Relaxed structures: Sn3Ge8Si3

A uniaxial stress strained Sn3Ge8Si3 along [001]. Positive strain is tensile. Indices refer to the conventional cell of the ordered crystal (Cm). The atoms and the rest of the lattice relaxed, so that the only stress is the imposed one.

Sn3Ge8Si3 (Cm), +0.75% uniaxial strain along [001], relaxed in PBE (GPAW):
{"group": "Cm", "cell": {"a": 13.767, "b": 4.138, "c": 12.632, "beta": 96.14}, "sites": [["Ge", "2a", 0.1452, 0, 0.5746], ["Ge", "2a", 0.227, 0.5, 0.8452], ["Ge", "2a", 0.2907, 0, 0.144], ["Ge", "2a", 0.3116, 0.5, 0.0337], ["Ge", "2a", 0.3484, 0.5, 0.4236], ["Ge", "2a", 0.3922, 0, 0.3236], ["Ge", "2a", 0.4209, 0, 0.6929], ["Ge", "2a", 0.462, 0.5, 0.5936], ["Si", "2a", 0.07, 0.5, 0.3155], ["Si", "2a", 0.1786, 0.5, 0.4746], ["Si", "2a", 0.2545, 0, 0.7432], ["Sn", "2a", 0.0392, 0.5, 0.8723], ["Sn", "2a", 0.112, 0, 0.2056], ["Sn", "2a", 0.498, 0.5, 0.0076]]}

Sn3Ge8Si3 (Cm), +1.5% uniaxial strain along [001], relaxed in PBE (GPAW):
{"group": "Cm", "cell": {"a": 13.752, "b": 4.128, "c": 12.726, "beta": 96.27}, "sites": [["Ge", "2a", 0.1452, 0, 0.5745], ["Ge", "2a", 0.2271, 0.5, 0.8452], ["Ge", "2a", 0.2908, 0, 0.1442], ["Ge", "2a", 0.3114, 0.5, 0.0336], ["Ge", "2a", 0.3485, 0.5, 0.4238], ["Ge", "2a", 0.3921, 0, 0.3236], ["Ge", "2a", 0.4209, 0, 0.6929], ["Ge", "2a", 0.4619, 0.5, 0.5935], ["Si", "2a", 0.0701, 0.5, 0.3156], ["Si", "2a", 0.1785, 0.5, 0.4745], ["Si", "2a", 0.2543, 0, 0.743], ["Sn", "2a", 0.039, 0.5, 0.872], ["Sn", "2a", 0.112, 0, 0.2056], ["Sn", "2a", 0.4982, 0.5, 0.008]]}

Sn3Ge8Si3 (Cm), +2.25% uniaxial strain along [001], relaxed in PBE (GPAW):
{"group": "Cm", "cell": {"a": 13.736, "b": 4.118, "c": 12.82, "beta": 96.4}, "sites": [["Ge", "2a", 0.1453, 0, 0.5744], ["Ge", "2a", 0.2272, 0.5, 0.8452], ["Ge", "2a", 0.2909, 0, 0.1444], ["Ge", "2a", 0.3112, 0.5, 0.0335], ["Ge", "2a", 0.3487, 0.5, 0.424], ["Ge", "2a", 0.392, 0, 0.3236], ["Ge", "2a", 0.4209, 0, 0.6929], ["Ge", "2a", 0.4618, 0.5, 0.5935], ["Si", "2a", 0.0703, 0.5, 0.3157], ["Si", "2a", 0.1785, 0.5, 0.4743], ["Si", "2a", 0.2541, 0, 0.7427], ["Sn", "2a", 0.0388, 0.5, 0.8718], ["Sn", "2a", 0.112, 0, 0.2057], ["Sn", "2a", 0.4983, 0.5, 0.0084]]}

Sn3Ge8Si3 (Cm), +2.25% uniaxial strain along [001], other dimensions held, relaxed in PBE (GPAW):
{"group": "Cm", "cell": {"a": 13.788, "b": 4.148, "c": 12.82, "beta": 96.13}, "sites": [["Ge", "2a", 0.1453, 0, 0.5742], ["Ge", "2a", 0.227, 0.5, 0.8451], ["Ge", "2a", 0.291, 0, 0.1444], ["Ge", "2a", 0.3113, 0.5, 0.0336], ["Ge", "2a", 0.3489, 0.5, 0.4241], ["Ge", "2a", 0.3922, 0, 0.3238], ["Ge", "2a", 0.421, 0, 0.6932], ["Ge", "2a", 0.4618, 0.5, 0.5937], ["Si", "2a", 0.0704, 0.5, 0.3155], ["Si", "2a", 0.1784, 0.5, 0.4741], ["Si", "2a", 0.254, 0, 0.7426], ["Sn", "2a", 0.0387, 0.5, 0.8721], ["Sn", "2a", 0.1118, 0, 0.2055], ["Sn", "2a", 0.4983, 0.5, 0.0081]]}
